Relaxed structures: NbCo

The crystal structure of NbCo was changed from Pmma to CuPt type or Pnma. The composition was held, and the atoms and the lattice relaxed within each structure's symmetry.

NbCo (Pmma), unstable to distortion according to a learned potential, relaxed in HSE06:
{"group": "Pmma", "cell": {"a": 4.286, "b": 2.707, "c": 4.736}, "sites": [["Co", "2f", 0.25, 0.5, 0.3211], ["Nb", "2e", 0.25, 0, 0.783]]}

NbCo (Pmma), unstable to distortion according to a learned potential, relaxed in HISS:
{"group": "Pmma", "cell": {"a": 4.164, "b": 2.786, "c": 4.744}, "sites": [["Co", "2f", 0.25, 0.5, 0.3251], ["Nb", "2e", 0.25, 0, 0.7791]]}

NbCo (R-3m), spin-polarized, unstable to distortion according to a learned potential, relaxed in r2SCAN:
{"group": "R-3m", "cell": {"a": 2.758, "c": 13.525}, "sites": [["Co", "3b", 0, 0, 0.5], ["Nb", "3a", 0, 0, 0]]}

NbCo (R-3m), spin-polarized, unstable to distortion according to a learned potential, relaxed in PBEsol:
{"group": "R-3m", "cell": {"a": 2.76, "c": 12.771}, "sites": [["Co", "3b", 0, 0, 0.5], ["Nb", "3a", 0, 0, 0]]}

NbCo (R-3m), spin-polarized, unstable to distortion according to a learned potential, relaxed in HSE06:
{"group": "R-3m", "cell": {"a": 2.769, "c": 13.83}, "sites": [["Co", "3b", 0, 0, 0.5], ["Nb", "3a", 0, 0, 0]]}

NbCo (R-3m), spin-polarized, unstable to distortion according to a learned potential, relaxed in HISS:
{"group": "R-3m", "cell": {"a": 2.771, "c": 13.944}, "sites": [["Co", "3b", 0, 0, 0.5], ["Nb", "3a", 0, 0, 0]]}

NbCo (Pnma), relaxed in r2SCAN:
{"group": "Pnma", "cell": {"a": 10.171, "b": 4.248, "c": 5.141}, "sites": [["Co", "4c", 0.0829, 0.25, 0.6261], ["Co", "4c", 0.1922, 0.75, 0.8734], ["Nb", "4c", 0.0468, 0.25, 0.1301], ["Nb", "4c", 0.183, 0.75, 0.3739]]}

NbCo (Pnma), relaxed in HSE06:
{"group": "Pnma", "cell": {"a": 10.113, "b": 4.192, "c": 5.169}, "sites": [["Co", "4c", 0.0808, 0.25, 0.6238], ["Co", "4c", 0.1925, 0.75, 0.8701], ["Nb", "4c", 0.0439, 0.25, 0.133], ["Nb", "4c", 0.1846, 0.75, 0.3713]]}

NbCo (Pnma), relaxed in HISS:
{"group": "Pnma", "cell": {"a": 10.086, "b": 4.175, "c": 5.172}, "sites": [["Co", "4c", 0.0797, 0.25, 0.6253], ["Co", "4c", 0.1924, 0.75, 0.8715], ["Nb", "4c", 0.0421, 0.25, 0.1365], ["Nb", "4c", 0.1865, 0.75, 0.376]]}
